Relaxed structures: CrSBr

In CrSBr, every Cr atom was replaced by Ga, Rh or Lu. Each began in the structure of CrSBr, and the atoms and the lattice relaxed within its symmetry.

RhSBr (Pmmn), relaxed in rev-vdW-DF2 (VASP):
{"group": "Pmmn", "origin": 2, "cell": {"a": 3.567, "b": 4.631, "c": 7.953}, "sites": [["Br", "2a", 0.25, 0.25, 0.355], ["Rh", "2b", 0.25, 0.75, 0.8713], ["S", "2a", 0.25, 0.25, 0.9376]]}
